Relaxed structures: HfTiO4

In HfTiO4, every Ti atom was replaced by V, Ge or Zr. Each began in the structure of HfTiO4, and the atoms and the lattice relaxed within its symmetry.

HfGeO4 (I-4m2), held on the lattice of HfTiO4, relaxed in PBEsol (GPAW):
{"group": "I-4m2", "cell": {"a": 3.894, "c": 10.053}, "sites": [["Ge", "2d", 0, 0.5, 0.75], ["Hf", "2a", 0, 0, 0], ["O", "4e", 0, 0, 0.2126], ["O", "4f", 0, 0.5, 0.562]]}
